Relaxed structures: Rb2CaZn2Se4

Films of Rb2CaZn2Se4 with (010) faces were cut to different thicknesses. Each has the bulk's composition, and bare surfaces. Indices refer to the conventional cell of the ordered crystal (C2/m). The in-plane lattice was held at the bulk's, and all atoms relaxed.

Rb2CaZn2Se4 (C2/m), relaxed in r2SCAN+rVV10:
{"group": "C2/m", "cell": {"a": 15.764, "b": 4.132, "c": 8.038, "beta": 109.21}, "sites": [["Ca", "2a", 0, 0, 0], ["Rb", "4i", 0.1271, 0, 0.5446], ["Se", "4i", 0.0234, 0.5, 0.7643], ["Se", "4i", 0.2059, 0, 0.1678], ["Zn", "4i", 0.171, 0.5, 0.9748]]}

The (010) surface of Rb2CaZn2Se4 (C2/m), 4.1 Å film, relaxed in HSE06:
18
Lattice="15.3888 0.0327 0 -1.5369 8.0062 0 0 0 15.0581" pbc="T T F"
Se 0.456 2.235 5.439
Se 13.396 5.804 5.439
Rb 12.499 2.574 5.478
Rb 1.353 5.464 5.478
Zn 2.426 2.152 6.634
Zn 11.426 5.887 6.634
Ca 0 0 7.054
Se 4.101 3.876 7.051
Se 9.751 4.163 7.051
Se 2.825 0.144 8.007
Ca 6.926 4.019 8.004
Se 11.027 7.895 8.007
Zn 4.5 1.867 8.424
Zn 9.352 6.172 8.424
Rb 9.816 1.478 9.58
Se 6.47 1.785 9.619
Se 7.382 6.254 9.619
Rb 4.036 6.561 9.58

The (010) surface of Rb2CaZn2Se4 (C2/m), 4.1 Å film, relaxed in PBEsol:
18
Lattice="15.1125 0 0 -1.5261 7.8705 0 0 0 15.0581" pbc="T T F"
Se 0.434 2.207 5.447
Se 13.152 5.664 5.447
Rb 12.245 2.485 5.504
Rb 1.342 5.385 5.504
Zn 2.372 2.105 6.664
Zn 11.214 5.765 6.664
Se 4.019 3.831 7.047
Se 9.567 4.039 7.047
Ca 0 0 7.064
Se 2.774 0.104 8.011
Ca 6.793 3.935 7.994
Se 10.813 7.767 8.011
Zn 4.421 1.83 8.394
Zn 9.166 6.04 8.394
Rb 9.661 1.45 9.554
Se 6.359 1.728 9.611
Se 7.227 6.142 9.611
Rb 3.925 6.42 9.554

The (010) surface of Rb2CaZn2Se4 (C2/m), 4.1 Å film, relaxed in r2SCAN:
18
Lattice="15.2859 0.0221 0 -1.532 7.9759 0 0 0 15.0581" pbc="T T F"
Se 0.447 2.234 5.458
Rb 12.386 2.534 5.462
Rb 1.367 5.464 5.462
Se 13.306 5.764 5.458
Zn 2.4 2.145 6.658
Zn 11.354 5.853 6.658
Ca 0 0 7.07
Se 4.064 3.864 7.052
Se 9.69 4.134 7.052
Se 2.813 0.135 8.006
Ca 6.877 3.999 7.989
Se 10.941 7.863 8.006
Zn 4.477 1.854 8.4
Zn 9.277 6.144 8.4
Rb 9.776 1.487 9.597
Se 6.429 1.765 9.6
Se 7.324 6.233 9.6
Rb 3.977 6.511 9.597

The (010) surface of Rb2CaZn2Se4 (C2/m), 4.1 Å film, relaxed in r2SCAN+rVV10:
18
Lattice="15.1575 0.0165 0 -1.5219 7.8943 0 0 0 15.0581" pbc="T T F"
Se 0.447 2.216 5.43
Rb 12.265 2.477 5.441
Rb 1.371 5.434 5.441
Se 13.188 5.695 5.43
Zn 2.384 2.123 6.647
Zn 11.251 5.788 6.647
Ca 0 0 7.058
Se 4.03 3.843 7.059
Se 9.606 4.068 7.059
Se 2.788 0.113 7.999
Ca 6.818 3.955 8
Se 10.848 7.798 7.999
Zn 4.433 1.833 8.411
Zn 9.202 6.078 8.411
Rb 9.711 1.495 9.618
Se 6.37 1.739 9.628
Se 7.265 6.172 9.628
Rb 3.925 6.416 9.618

The (010) surface of Rb2CaZn2Se4 (C2/m), 6.2 Å film, relaxed in HSE06:
27
Lattice="15.3888 0.0327 0 -1.5369 8.0062 0 0 0 17.1158" pbc="T T F"
Rb 9.959 0.957 6.422
Se 0.071 2.067 6.431
Se 4.182 3.486 6.362
Se 9.67 4.552 6.362
Se 13.781 5.972 6.431
Rb 3.893 7.082 6.422
Zn 2.293 1.985 6.752
Ca 6.926 4.019 6.764
Zn 11.559 6.054 6.752
Ca 0 0 8.558
Se 3.234 0.368 8.558
Se 7.152 1.833 8.558
Zn 4.723 2.403 8.558
Rb 13.066 3.268 8.558
Rb 0.786 4.77 8.558
Zn 9.129 5.636 8.558
Se 6.7 6.206 8.558
Se 10.618 7.671 8.558
Zn 2.293 1.985 10.364
Ca 6.926 4.019 10.352
Zn 11.559 6.054 10.364
Rb 9.959 0.957 10.694
Se 0.071 2.067 10.684
Se 13.781 5.972 10.684
Rb 3.893 7.082 10.694
Se 4.182 3.486 10.753
Se 9.67 4.552 10.753

The (010) surface of Rb2CaZn2Se4 (C2/m), 6.2 Å film, relaxed in PBEsol:
27
Lattice="15.1125 0 0 -1.5261 7.8705 0 0 0 17.1158" pbc="T T F"
Se 0.01 2.044 6.438
Se 4.067 3.45 6.384
Se 9.52 4.42 6.384
Se 13.577 5.826 6.438
Rb 9.77 0.854 6.453
Rb 3.816 7.016 6.453
Zn 2.212 1.943 6.794
Ca 6.793 3.935 6.785
Zn 11.374 5.928 6.794
Ca 0 0 8.558
Se 3.142 0.343 8.558
Se 7.001 1.754 8.558
Zn 4.6 2.39 8.558
Rb 12.788 3.191 8.558
Rb 0.798 4.68 8.558
Zn 8.987 5.481 8.558
Se 6.586 6.117 8.558
Se 10.445 7.528 8.558
Zn 2.212 1.943 10.322
Ca 6.793 3.935 10.331
Zn 11.374 5.928 10.322
Rb 9.77 0.854 10.663
Se 0.01 2.044 10.678
Se 4.067 3.45 10.732
Se 9.52 4.42 10.732
Se 13.577 5.826 10.678
Rb 3.816 7.016 10.663

The (010) surface of Rb2CaZn2Se4 (C2/m), 6.2 Å film, relaxed in r2SCAN:
27
Lattice="15.2859 0.0221 0 -1.532 7.9759 0 0 0 17.1158" pbc="T T F"
Rb 9.898 0.898 6.411
Se 0.049 2.063 6.427
Se 4.128 3.477 6.379
Se 9.626 4.521 6.379
Se 13.705 5.935 6.427
Rb 3.856 7.1 6.411
Zn 2.254 1.976 6.773
Ca 6.877 3.999 6.769
Zn 11.5 6.022 6.773
Ca 0 0 8.558
Se 3.186 0.363 8.558
Se 7.091 1.809 8.558
Zn 4.674 2.395 8.558
Rb 12.943 3.247 8.558
Rb 0.811 4.751 8.558
Zn 9.079 5.603 8.558
Se 6.663 6.189 8.558
Se 10.568 7.635 8.558
Zn 2.254 1.976 10.343
Ca 6.877 3.999 10.346
Zn 11.5 6.022 10.343
Rb 9.898 0.898 10.705
Se 0.049 2.063 10.689
Se 4.128 3.477 10.737
Se 9.626 4.521 10.737
Se 13.705 5.935 10.689
Rb 3.856 7.1 10.705

The (010) surface of Rb2CaZn2Se4 (C2/m), 6.2 Å film, relaxed in r2SCAN+rVV10:
27
Lattice="15.1575 0.0165 0 -1.5219 7.8943 0 0 0 17.1158" pbc="T T F"
Rb 9.819 0.86 6.418
Se 0.005 2.048 6.424
Se 4.07 3.458 6.383
Se 9.566 4.453 6.383
Se 13.63 5.863 6.424
Rb 3.816 7.051 6.418
Zn 2.207 1.945 6.766
Ca 6.818 3.955 6.767
Zn 11.428 5.966 6.766
Ca 0 0 8.558
Se 3.135 0.351 8.558
Se 7.021 1.774 8.558
Zn 4.613 2.382 8.558
Rb 12.804 3.215 8.558
Rb 0.831 4.696 8.558
Zn 9.023 5.528 8.558
Se 6.615 6.137 8.558
Se 10.501 7.56 8.558
Zn 2.207 1.945 10.35
Ca 6.818 3.955 10.349
Zn 11.428 5.966 10.35
Rb 9.819 0.86 10.698
Se 0.005 2.048 10.691
Se 4.07 3.458 10.733
Se 9.566 4.453 10.733
Se 13.63 5.863 10.691
Rb 3.816 7.051 10.698

The (010) surface of Rb2CaZn2Se4 (C2/m), 8.2 Å film, relaxed in HSE06:
36
Lattice="15.3888 0.0327 0 -1.5369 8.0062 0 0 0 19.1734" pbc="T T F"
Se 0.137 2.082 6.237
Se 13.714 5.956 6.237
Se 4.112 3.64 6.47
Se 9.74 4.399 6.47
Zn 2.354 1.978 6.719
Zn 11.498 6.061 6.719
Rb 9.7 0.84 6.772
Rb 4.152 7.198 6.772
Ca 6.926 4.019 6.928
Rb 12.923 3.231 8.098
Rb 0.929 4.807 8.098
Ca 0 0 8.171
Se 3.126 0.363 8.523
Se 10.726 7.676 8.523
Zn 4.641 2.457 8.608
Zn 9.211 5.582 8.608
Se 6.995 1.871 8.673
Se 6.857 6.168 8.673
Se -0.069 2.149 10.501
Se 13.921 5.89 10.501
Zn 2.285 1.563 10.565
Zn 11.567 6.476 10.565
Se 3.8 3.657 10.65
Se 10.052 4.382 10.65
Ca 6.926 4.019 11.002
Rb 9.392 0.821 11.075
Rb 4.46 7.218 11.075
Ca 0 0 12.246
Rb 12.615 3.212 12.401
Rb 1.237 4.827 12.401
Zn 4.572 2.041 12.454
Zn 9.28 5.997 12.454
Se 2.814 0.379 12.703
Se 11.038 7.66 12.703
Se 6.789 1.937 12.936
Se 7.063 6.102 12.936

The (010) surface of Rb2CaZn2Se4 (C2/m), 8.2 Å film, relaxed in PBEsol:
36
Lattice="15.1125 0 0 -1.5261 7.8705 0 0 0 19.1734" pbc="T T F"
Se 0.062 2.063 6.346
Se 13.525 5.807 6.346
Se 4.002 3.558 6.464
Se 9.585 4.312 6.464
Rb 9.579 0.785 6.72
Rb 4.008 7.086 6.72
Zn 2.267 1.917 6.806
Zn 11.32 5.954 6.806
Ca 6.793 3.935 6.892
Rb 12.643 3.181 8.244
Rb 0.943 4.689 8.244
Ca 0 0 8.269
Se 3.067 0.321 8.578
Se 6.89 1.803 8.619
Zn 4.556 2.405 8.581
Zn 9.03 5.466 8.581
Se 6.697 6.068 8.619
Se 10.52 7.55 8.578
Zn 2.237 1.53 10.592
Se -0.096 2.132 10.554
Se 3.726 3.614 10.596
Se 9.86 4.256 10.596
Se 13.683 5.738 10.554
Zn 11.35 6.34 10.592
Rb 9.263 0.754 10.93
Ca 6.793 3.935 10.905
Rb 4.324 7.116 10.93
Ca 0 0 12.282
Zn 4.527 2.019 12.368
Zn 9.06 5.852 12.368
Rb 12.327 3.15 12.454
Rb 1.26 4.72 12.454
Se 2.792 0.377 12.709
Se 10.795 7.494 12.709
Se 6.731 1.872 12.827
Se 6.855 5.999 12.827

The (010) surface of Rb2CaZn2Se4 (C2/m), 8.2 Å film, relaxed in r2SCAN:
36
Lattice="15.2859 0.0221 0 -1.532 7.9759 0 0 0 19.1734" pbc="T T F"
Se 0.105 2.082 6.297
Se 13.649 5.916 6.297
Se 4.062 3.596 6.454
Se 9.691 4.402 6.454
Rb 9.683 0.815 6.7
Rb 4.07 7.183 6.7
Zn 2.31 1.959 6.768
Zn 11.444 6.039 6.768
Ca 6.877 3.999 6.888
Ca 0 0 8.226
Rb 12.801 3.229 8.202
Rb 0.953 4.769 8.202
Se 3.1 0.351 8.563
Se 6.958 1.85 8.626
Zn 4.616 2.437 8.585
Zn 9.138 5.561 8.585
Se 6.796 6.148 8.626
Se 10.654 7.647 8.563
Se -0.081 2.149 10.548
Se 13.835 5.849 10.548
Zn 2.261 1.562 10.588
Se 3.777 3.648 10.61
Se 9.977 4.35 10.61
Zn 11.492 6.436 10.588
Ca 6.877 3.999 10.947
Rb 9.362 0.792 10.972
Rb 4.392 7.206 10.972
Ca 0 0 12.285
Zn 4.567 2.04 12.405
Zn 9.187 5.958 12.405
Rb 12.479 3.206 12.473
Rb 1.275 4.792 12.473
Se 2.814 0.403 12.719
Se 10.939 7.595 12.719
Se 6.772 1.917 12.876
Se 6.982 6.081 12.876

The (010) surface of Rb2CaZn2Se4 (C2/m), 8.2 Å film, relaxed in r2SCAN+rVV10:
36
Lattice="15.1575 0.0165 0 -1.5219 7.8943 0 0 0 19.1734" pbc="T T F"
Se 0.056 2.068 6.347
Se 13.58 5.843 6.347
Se 4.009 3.55 6.439
Se 9.626 4.361 6.439
Rb 9.633 0.797 6.665
Rb 4.002 7.114 6.665
Zn 2.263 1.919 6.781
Ca 6.818 3.955 6.848
Zn 11.373 5.992 6.781
Ca 0 0 8.282
Rb 12.666 3.208 8.277
Rb 0.97 4.703 8.277
Se 3.072 0.328 8.585
Se 6.912 1.821 8.592
Zn 4.575 2.411 8.572
Zn 9.06 5.499 8.572
Se 6.723 6.09 8.592
Se 10.564 7.583 8.585
Zn 2.243 1.544 10.602
Se -0.095 2.135 10.581
Se 3.746 3.628 10.589
Se 9.889 4.283 10.589
Se 13.73 5.776 10.581
Zn 11.393 6.367 10.602
Rb 9.309 0.764 10.897
Ca 6.818 3.955 10.891
Rb 4.326 7.146 10.897
Ca 0 0 12.326
Zn 4.555 2.036 12.392
Zn 9.08 5.874 12.392
Rb 12.342 3.175 12.508
Rb 1.294 4.736 12.508
Se 2.809 0.406 12.735
Se 10.827 7.505 12.735
Se 6.762 1.887 12.826
Se 6.874 6.024 12.826
